Relaxed structures: Sn3As2Se6

One point defect at a time was put into Sn3As2Se6: Se vacancy; As-on-Sn antisite (8-fold site). The perfect cell has 33 atoms. Its lattice was held, and the atoms relaxed.

A neutral Se vacancy in Sn3As2Se6 (P-3), 33-atom cell, relaxed in r2SCAN:
32
Lattice="7.2956 0 6.8115 -3.6478 6.3182 6.8115 -3.6478 -6.3182 6.8115" pbc="T T T"
Sn -0.034 0.085 0.188
Se -1.292 1.902 4.535
Se -0.81 -2.306 4.641
Se 2.105 0.152 5.095
As -3.165 2.311 6.08
As 3.606 1.748 6.235
Sn -0.135 -0.071 6.718
As 0.17 3.973 7.42
As -3.254 -1.236 7.464
As 3.338 -2.249 7.592
Se -2.555 -3.42 8.331
Se 0.706 1.875 8.557
Se 1.215 -1.643 8.689
Se 4.661 -0.628 8.803
Se -1.816 4.468 8.8
Sn 3.535 1.933 9.386
Sn -0.043 -3.955 9.488
Sn -3.513 2.242 9.471
Sn -3.703 -2.026 10.562
Sn -0.087 4.161 11.052
Sn 3.573 -1.974 11.568
Se -1.779 1.711 11.615
Se -0.766 -2.625 11.824
Se 2.568 0.793 11.803
Se 1.982 -4.978 11.881
Se -5.195 0.437 11.99
Se 3.13 4.283 12.058
As -3.807 2.132 12.914
Sn -0.002 0.037 13.8
Se 1.782 -1.684 15.126
Se -2.113 -0.853 15.479
Se 0.418 2.15 15.593

A neutral Se vacancy in Sn3As2Se6 (P-3), 33-atom cell, relaxed in PBEsol:
32
Lattice="7.2107 0 6.6742 -3.6053 6.2446 6.6742 -3.6053 -6.2446 6.6742" pbc="T T T"
Sn -0.031 0.083 0.214
Se -0.677 -2.36 4.623
Se -1.424 1.985 4.783
Se 2.181 0.202 5.055
Sn -0.096 -0.092 6.628
As 0.061 4.022 7.065
As 3.501 -2.093 7.335
As -3.202 -1.334 7.293
Se -2.446 -3.518 8.079
Se 0.786 2.039 8.342
Se -2.013 4.249 8.405
Se 1.356 -1.723 8.489
Se 4.772 -0.467 8.655
Sn -3.668 1.893 9.357
Sn 3.592 2.084 9.358
Sn 0.017 -4.012 9.454
Sn -3.628 -1.963 10.32
Sn -0.1 4.015 10.549
Sn 3.595 -2.046 11.183
Se -1.598 1.578 11.436
Se 2.356 0.682 11.51
Se 2.009 -4.707 11.638
Se -0.829 -2.436 11.693
Se -5.052 0.359 11.665
Se 2.782 4.226 11.806
As -3.628 2.008 12.764
As 3.718 2.259 12.805
As -0.02 -4.381 12.909
Sn -0.005 0.021 13.429
Se 1.739 -1.798 14.852
Se -2.347 -0.559 15.037
Se 0.643 2.207 15.234

A neutral As-on-Sn antisite (8-fold site) in Sn3As2Se6 (P-3), 33-atom cell, relaxed in r2SCAN:
{"group": "R3", "cell": {"a": 12.636, "c": 20.434}, "sites": [["As", "3a", 0, 0, 0.1522], ["As", "3a", 0, 0, 0.3039], ["As", "3a", 0, 0, 0.6379], ["As", "3a", 0, 0, 0.9772], ["As", "9b", 0.0043, 0.3365, 0.6937], ["Se", "9b", 0.0643, 0.5139, 0.0905], ["Se", "9b", 0.0712, 0.5285, 0.4179], ["Se", "9b", 0.0835, 0.5267, 0.7551], ["Se", "9b", 0.1782, 0.1276, 0.2363], ["Se", "9b", 0.1883, 0.1244, 0.577], ["Se", "9b", 0.1894, 0.1181, 0.9149], ["Sn", "3a", 0, 0, 0.4726], ["Sn", "3a", 0, 0, 0.8093], ["Sn", "9b", 0.0006, 0.6734, 0.0024], ["Sn", "9b", 0.0077, 0.3339, 0.1945]]}

A neutral As-on-Sn antisite (8-fold site) in Sn3As2Se6 (P-3), 33-atom cell, relaxed in PBEsol:
{"group": "R3", "cell": {"a": 12.489, "c": 20.023}, "sites": [["As", "3a", 0, 0, 0.1545], ["As", "3a", 0, 0, 0.3136], ["As", "3a", 0, 0, 0.6498], ["As", "3a", 0, 0, 0.9839], ["As", "9b", 0.0006, 0.3237, 0.0178], ["Se", "9b", 0.0832, 0.5276, 0.4149], ["Se", "9b", 0.0896, 0.5202, 0.0793], ["Se", "9b", 0.0975, 0.2257, 0.0847], ["Se", "9b", 0.1859, 0.1209, 0.2424], ["Se", "9b", 0.1935, 0.1168, 0.5854], ["Se", "9b", 0.195, 0.1132, 0.9171], ["Sn", "3a", 0, 0, 0.4832], ["Sn", "3a", 0, 0, 0.8151], ["Sn", "9b", 0.0004, 0.328, 0.1884], ["Sn", "9b", 0.0007, 0.6637, 0.6698]]}
